Relaxed structures: MgCd2ZnO4

One point defect at a time was put into MgCd2ZnO4: O vacancy (next to 3 Cd, 1 Mg and 2 Zn); Cd-on-Zn antisite. The perfect cell has 32 atoms. Its lattice was held, and the atoms relaxed.

MgCd2ZnO4 (P2/m), relaxed in HSE06:
{"group": "P2/m", "cell": {"a": 5.459, "b": 3.151, "c": 5.543, "beta": 109.25}, "sites": [["Cd", "1a", 0, 0, 0], ["Cd", "1e", 0.5, 0.5, 0], ["Mg", "1g", 0.5, 0, 0.5], ["O", "2m", 0.2428, 0, 0.7221], ["O", "2n", 0.2624, 0.5, 0.2774], ["Zn", "1f", 0, 0.5, 0.5]]}

MgCd2ZnO4 (P2/m), relaxed in PBEsol:
{"group": "P2/m", "cell": {"a": 5.442, "b": 3.144, "c": 5.544, "beta": 109.21}, "sites": [["Cd", "1a", 0, 0, 0], ["Cd", "1e", 0.5, 0.5, 0], ["Mg", "1g", 0.5, 0, 0.5], ["O", "2m", 0.2412, 0, 0.7203], ["O", "2n", 0.2625, 0.5, 0.2787], ["Zn", "1f", 0, 0.5, 0.5]]}

MgCd2ZnO4 (P2/m), relaxed in r2SCAN+D3(BJ):
{"group": "P2/m", "cell": {"a": 5.426, "b": 3.134, "c": 5.532, "beta": 109.15}, "sites": [["Cd", "1a", 0, 0, 0], ["Cd", "1e", 0.5, 0.5, 0], ["Mg", "1g", 0.5, 0, 0.5], ["O", "2m", 0.242, 0, 0.7204], ["O", "2n", 0.2628, 0.5, 0.2792], ["Zn", "1f", 0, 0.5, 0.5]]}

A neutral O vacancy (next to 3 Cd, 1 Mg and 2 Zn) in MgCd2ZnO4 (P2/m), 32-atom cell, relaxed in HSE06:
31
Lattice="3.7197 0 5.1712 -1.8236 6.303 5.1456 -1.8236 -6.303 5.1456" pbc="T T T"
Cd -0.841 -1.406 2.693
Cd -0.841 1.406 2.693
Cd -1.737 0 5.055
Cd 3.649 0 5.18
Zn 0.974 -1.697 5.25
Zn 0.974 1.697 5.25
O 1.541 0 6.177
O -0.694 -4.735 6.452
O 1.824 -3.038 6.537
O -0.802 -1.599 6.51
O -0.802 1.599 6.51
O 1.824 3.038 6.537
O -0.694 4.735 6.452
Mg 0.042 -3.158 7.743
Cd -2.735 -1.607 7.718
Mg -0.004 0 7.705
Cd -2.735 1.607 7.718
Mg 0.042 3.158 7.743
O 0.79 -4.767 8.919
O 0.79 4.767 8.919
O 0.723 -1.617 8.99
O -1.729 0 9.017
O 0.723 1.617 8.99
O -1.674 -3.216 9.089
O -1.674 3.216 9.089
Cd 1.873 -3.159 10.319
Zn -0.885 -1.536 10.256
Zn -0.885 1.536 10.256
Cd 1.873 3.159 10.319
O -0.003 0 11.503
Mg -1.636 0 12.724

A neutral O vacancy (next to 3 Cd, 1 Mg and 2 Zn) in MgCd2ZnO4 (P2/m), 32-atom cell, relaxed in PBEsol:
31
Lattice="3.7247 0 5.1595 -1.8191 6.2883 5.1289 -1.8191 -6.2883 5.1289" pbc="T T T"
Cd -0.838 -1.395 2.684
Cd -0.838 1.395 2.684
Cd -1.723 0 5.037
Zn 0.976 -1.689 5.221
Cd 3.653 0 5.18
Zn 0.976 1.689 5.221
O 1.531 0 6.143
O -0.671 -4.72 6.429
O -0.671 4.72 6.429
O 1.836 -3.012 6.528
O -0.794 -1.593 6.488
O -0.794 1.593 6.488
O 1.836 3.012 6.528
Mg 0.049 -3.147 7.715
Mg 0.003 0 7.685
Mg 0.049 3.147 7.715
O 0.787 -4.756 8.897
O 0.787 4.756 8.897
O 0.724 -1.605 8.97
O -1.724 0 8.996
O 0.724 1.605 8.97
O -1.659 -3.212 9.066
O -1.659 3.212 9.066
Zn -0.875 -1.532 10.23
Zn -0.875 1.532 10.23
Cd 1.88 -3.153 10.287
Cd 1.88 3.153 10.287
O 0.012 0 11.463
Mg -1.628 0 12.694
Cd 0.993 -1.603 12.855
Cd 0.993 1.603 12.855

A neutral O vacancy (next to 3 Cd, 1 Mg and 2 Zn) in MgCd2ZnO4 (P2/m), 32-atom cell, relaxed in r2SCAN:
31
Lattice="3.7315 0 5.1695 -1.8221 6.2944 5.1386 -1.8221 -6.2944 5.1386" pbc="T T T"
Cd -0.84 -1.398 2.691
Cd -0.84 1.398 2.691
Cd -1.73 0 5.047
Zn 0.978 -1.692 5.239
Cd 3.662 0 5.183
Zn 0.978 1.692 5.239
O 1.541 0 6.169
O -0.681 -4.727 6.445
O -0.681 4.727 6.445
O 1.828 -3.032 6.53
O -0.792 -1.597 6.503
O -0.792 1.597 6.503
O 1.828 3.032 6.53
Mg 0.049 -3.152 7.732
Cd -2.733 -1.605 7.71
Mg 0.001 0 7.699
Cd -2.733 1.605 7.71
Mg 0.049 3.152 7.732
O 0.79 -4.761 8.911
O 0.79 4.761 8.911
O 0.73 -1.61 8.98
O -1.718 0 9.012
O 0.73 1.61 8.98
O -1.66 -3.21 9.081
O -1.66 3.21 9.081
Zn -0.873 -1.537 10.249
Zn -0.873 1.537 10.249
Cd 1.885 -3.157 10.308
Cd 1.885 3.157 10.308
O 0.006 0 11.489
Mg -1.63 0 12.712

A neutral O vacancy (next to 3 Cd, 1 Mg and 2 Zn) in MgCd2ZnO4 (P2/m), 32-atom cell, relaxed in r2SCAN+D3(BJ):
31
Lattice="3.7202 0 5.1485 -1.8116 6.2688 5.1142 -1.8116 -6.2688 5.1142" pbc="T T T"
Cd -0.834 -1.393 2.677
Cd -0.834 1.393 2.677
Cd -1.707 0 5.019
Zn 0.975 -1.679 5.211
Cd 3.655 0 5.161
Zn 0.975 1.679 5.211
O 1.549 0 6.157
O -0.68 -4.706 6.42
O -0.68 4.706 6.42
O 1.817 -3.029 6.494
O -0.78 -1.589 6.472
O -0.78 1.589 6.472
O 1.817 3.029 6.494
Mg 0.051 -3.138 7.695
Cd -2.718 -1.596 7.675
Mg 0.01 0 7.669
Cd -2.718 1.596 7.675
Mg 0.051 3.138 7.695
O 0.783 -4.743 8.874
O 0.738 -1.604 8.934
O 0.738 1.604 8.934
O 0.783 4.743 8.874
O -1.649 -3.189 9.035
O -1.701 0 8.975
O -1.649 3.189 9.035
Zn -0.857 -1.537 10.209
Zn -0.857 1.537 10.209
Cd 1.883 -3.145 10.261
Cd 1.883 3.145 10.261
O 0.013 0 11.438
Mg -1.623 0 12.659

A neutral Cd-on-Zn antisite in MgCd2ZnO4 (P2/m), 32-atom cell, relaxed in HSE06:
{"group": "C2/m", "cell": {"a": 10.918, "b": 12.606, "c": 6.37, "beta": 124.76}, "sites": [["Cd", "2a", 0, 0, 0], ["Cd", "2b", 0, 0.5, 0], ["Cd", "2d", 0, 0.5, 0.5], ["Cd", "4g", 0, 0.2456, 0], ["Cd", "8j", 0.2493, 0.1259, 0.9972], ["Mg", "8j", 0.2482, 0.1263, 0.5014], ["O", "4i", 0.2441, 0, 0.7257], ["O", "4i", 0.2472, 0, 0.2699], ["O", "8j", 0.0101, 0.1243, 0.2813], ["O", "8j", 0.0115, 0.3687, 0.2674], ["O", "8j", 0.2402, 0.2517, 0.7208], ["Zn", "2c", 0, 0, 0.5], ["Zn", "4h", 0, 0.2484, 0.5]]}

A neutral Cd-on-Zn antisite in MgCd2ZnO4 (P2/m), 32-atom cell, relaxed in PBEsol:
{"group": "C2/m", "cell": {"a": 10.884, "b": 12.577, "c": 6.363, "beta": 124.65}, "sites": [["Cd", "2a", 0, 0, 0], ["Cd", "2b", 0, 0.5, 0], ["Cd", "2d", 0, 0.5, 0.5], ["Cd", "4g", 0, 0.2448, 0], ["Cd", "8j", 0.2496, 0.1259, 0.9976], ["Mg", "8j", 0.2483, 0.1263, 0.5019], ["O", "4i", 0.2437, 0, 0.7248], ["O", "4i", 0.2473, 0, 0.2713], ["O", "8j", 0.0101, 0.1241, 0.2832], ["O", "8j", 0.0116, 0.3681, 0.2682], ["O", "8j", 0.2395, 0.2519, 0.7195], ["Zn", "2c", 0, 0, 0.5], ["Zn", "4h", 0, 0.2486, 0.5]]}

A neutral Cd-on-Zn antisite in MgCd2ZnO4 (P2/m), 32-atom cell, relaxed in r2SCAN:
{"group": "C2/m", "cell": {"a": 10.904, "b": 12.589, "c": 6.376, "beta": 124.65}, "sites": [["Cd", "2a", 0, 0, 0], ["Cd", "2b", 0, 0.5, 0], ["Cd", "2d", 0, 0.5, 0.5], ["Cd", "4g", 0, 0.245, 0], ["Cd", "8j", 0.2495, 0.1259, 0.9975], ["Mg", "8j", 0.2482, 0.1263, 0.5017], ["O", "4i", 0.2438, 0, 0.7246], ["O", "4i", 0.2473, 0, 0.2713], ["O", "8j", 0.0104, 0.1242, 0.283], ["O", "8j", 0.0119, 0.3683, 0.2683], ["O", "8j", 0.2397, 0.2518, 0.7195], ["Zn", "2c", 0, 0, 0.5], ["Zn", "4h", 0, 0.2484, 0.5]]}

A neutral Cd-on-Zn antisite in MgCd2ZnO4 (P2/m), 32-atom cell, relaxed in r2SCAN+D3(BJ):
{"group": "C2/m", "cell": {"a": 10.851, "b": 12.538, "c": 6.352, "beta": 124.64}, "sites": [["Cd", "2a", 0, 0, 0], ["Cd", "2b", 0, 0.5, 0], ["Cd", "2d", 0, 0.5, 0.5], ["Cd", "4g", 0, 0.2448, 0], ["Cd", "8j", 0.2496, 0.1259, 0.9975], ["Mg", "8j", 0.2482, 0.1263, 0.5018], ["O", "4i", 0.2436, 0, 0.7241], ["O", "4i", 0.2474, 0, 0.2717], ["O", "8j", 0.0105, 0.1241, 0.2832], ["O", "8j", 0.0121, 0.3682, 0.2684], ["O", "8j", 0.2395, 0.2518, 0.7192], ["Zn", "2c", 0, 0, 0.5], ["Zn", "4h", 0, 0.2485, 0.5]]}
